Relaxed structures: Ba8Pd3Cu

One point defect at a time was put into Ba8Pd3Cu: Pd vacancy; Ba vacancy (next to 3 Pd); Pd interstitial. The perfect cell has 24 atoms. Its lattice was held, and the atoms relaxed.

A neutral Pd vacancy in Ba8Pd3Cu (R-3m), 24-atom cell, relaxed in r2SCAN:
{"group": "C2/m", "cell": {"a": 16.05, "b": 9.266, "c": 16.079, "beta": 109.43}, "sites": [["Ba", "4i", 0.1291, 0.5, 0.3857], ["Ba", "4i", 0.1308, 0.5, 0.885], ["Ba", "4i", 0.1316, 0, 0.385], ["Ba", "4i", 0.1322, 0, 0.8827], ["Ba", "8j", 0.1229, 0.2537, 0.6136], ["Ba", "8j", 0.1276, 0.254, 0.1177], ["Cu", "2b", 0, 0.5, 0], ["Cu", "2c", 0, 0, 0.5], ["Pd", "2d", 0, 0.5, 0.5], ["Pd", "4e", 0.25, 0.25, 0], ["Pd", "4f", 0.25, 0.25, 0.5]]}

A neutral Pd vacancy in Ba8Pd3Cu (R-3m), 24-atom cell, relaxed in PBEsol:
{"group": "C2/m", "cell": {"a": 15.726, "b": 9.079, "c": 15.407, "beta": 109.89}, "sites": [["Ba", "4i", 0.1283, 0, 0.8831], ["Ba", "4i", 0.1299, 0, 0.3827], ["Ba", "4i", 0.1305, 0.5, 0.883], ["Ba", "4i", 0.1313, 0.5, 0.3805], ["Ba", "8j", 0.1236, 0.2468, 0.1158], ["Ba", "8j", 0.1274, 0.2461, 0.619], ["Cu", "2b", 0, 0.5, 0], ["Cu", "2c", 0, 0, 0.5], ["Pd", "2a", 0, 0, 0], ["Pd", "4e", 0.25, 0.25, 0], ["Pd", "4f", 0.25, 0.25, 0.5]]}

A neutral Ba vacancy (next to 3 Pd) in Ba8Pd3Cu (R-3m), 24-atom cell, relaxed in r2SCAN:
{"group": "R3m", "cell": {"a": 9.266, "c": 45.49}, "sites": [["Ba", "3a", 0, 0, 0.121], ["Ba", "3a", 0, 0, 0.3785], ["Ba", "3a", 0, 0, 0.6219], ["Ba", "9b", 0.0076, 0.5038, 0.1222], ["Ba", "9b", 0.0119, 0.506, 0.6193], ["Ba", "9b", 0.1693, 0.3386, 0.7125], ["Ba", "9b", 0.1711, 0.3421, 0.2122], ["Cu", "3a", 0, 0, 0.2494], ["Cu", "3a", 0, 0, 0.7507], ["Pd", "9b", 0.0077, 0.5038, 0.2502], ["Pd", "9b", 0.1676, 0.3353, 0.0839]]}

A neutral Ba vacancy (next to 3 Pd) in Ba8Pd3Cu (R-3m), 24-atom cell, relaxed in PBEsol:
{"group": "R3m", "cell": {"a": 9.079, "c": 43.463}, "sites": [["Ba", "3a", 0, 0, 0.1222], ["Ba", "3a", 0, 0, 0.3781], ["Ba", "3a", 0, 0, 0.6218], ["Ba", "9b", 0.0048, 0.5024, 0.1233], ["Ba", "9b", 0.0116, 0.5058, 0.6199], ["Ba", "9b", 0.1692, 0.3385, 0.7119], ["Ba", "9b", 0.1701, 0.3402, 0.2113], ["Cu", "3a", 0, 0, 0.2495], ["Cu", "3a", 0, 0, 0.7506], ["Pd", "9b", 0.0042, 0.5021, 0.2493], ["Pd", "9b", 0.1674, 0.3348, 0.0843]]}

A neutral Pd interstitial in Ba8Pd3Cu (R-3m), 24-atom cell, relaxed in r2SCAN:
{"group": "R-3m", "cell": {"a": 9.266, "c": 45.49}, "sites": [["Ba", "6c", 0, 0, 0.1221], ["Ba", "6c", 0, 0, 0.3792], ["Ba", "18h", 0.002, 0.501, 0.1207], ["Ba", "18h", 0.0195, 0.5098, 0.6233], ["Cu", "6c", 0, 0, 0.2528], ["Pd", "3a", 0, 0, 0], ["Pd", "18h", 0.0005, 0.5003, 0.2492]]}

A neutral Pd interstitial in Ba8Pd3Cu (R-3m), 24-atom cell, relaxed in PBEsol:
{"group": "R-3m", "cell": {"a": 9.079, "c": 43.463}, "sites": [["Ba", "6c", 0, 0, 0.1211], ["Ba", "6c", 0, 0, 0.3765], ["Ba", "18h", 0.0011, 0.5006, 0.6221], ["Ba", "18h", 0.0179, 0.5089, 0.123], ["Cu", "6c", 0, 0, 0.248], ["Pd", "3b", 0, 0, 0.5], ["Pd", "18h", 0.0011, 0.5005, 0.7483]]}
